Relaxed structures: SnP

The outermost plane of Sn on both faces of a (100) film of SnP was replaced by Al, Ge or In. The film has 12 atoms in its cell. They relaxed, at the in-plane lattice that an earlier step gave it.

A (100) film of SnP, about 12 Å thick, relaxed in PBEsol (GPAW):
12
Lattice="3.8187 0 0 0 5.9152 0 0 0 22.5486" pbc="T T F"
Sn 1.909 2.913 6.577
P 1.909 5.561 6.613
Sn 0 5.873 8.289
P 0 2.55 8.437
P 1.909 5.519 10.312
Sn 1.909 2.925 10.36
P 0 2.561 12.236
Sn 0 5.882 12.189
P 1.909 5.508 14.111
Sn 1.909 2.916 14.26
P 0 2.603 15.936
Sn 0 5.871 15.972

A (100) film of SnP, about 12 Å thick, with Al for the outermost Sn, relaxed in PBEsol (GPAW):
12
Lattice="3.8187 0 0 0 5.9152 0 0 0 22.3984" pbc="T T F"
P 1.909 5.438 6.302
Al 1.909 3.296 7.142
Sn 0 5.791 8.039
P 0 2.45 8.22
P 1.909 5.503 10.125
Sn 1.909 2.862 10.448
Sn 0 5.82 11.951
P 0 2.546 12.273
P 1.909 5.408 14.179
Sn 1.909 2.834 14.359
Al 0 0.339 15.256
P 0 2.48 16.097

A (100) film of SnP, about 12 Å thick, with Ge for the outermost Sn, relaxed in PBEsol (GPAW):
12
Lattice="3.8187 0 0 0 5.9152 0 0 0 22.3984" pbc="T T F"
P 1.909 5.399 6.572
Ge 1.909 3.02 6.752
Sn 0 5.888 8.208
P 0 2.555 8.288
P 1.909 5.535 10.227
Sn 1.909 2.944 10.286
Sn 0 5.902 12.113
P 0 2.577 12.172
P 1.909 5.513 14.11
Sn 1.909 2.93 14.191
Ge 0 0.062 15.647
P 0 2.441 15.826

A (100) film of SnP, about 12 Å thick, with In for the outermost Sn, relaxed in PBEsol (GPAW):
12
Lattice="3.8187 0 0 0 5.9152 0 0 0 22.3984" pbc="T T F"
P 1.909 5.691 6.388
In 1.909 3.042 6.697
Sn 0 5.829 8.129
P 0 2.477 8.465
P 1.909 5.442 10.198
Sn 1.909 2.858 10.356
Sn 0 5.815 12.043
P 0 2.485 12.201
P 1.909 5.435 13.933
Sn 1.909 2.872 14.269
In 0 0.085 15.702
P 0 2.734 16.01
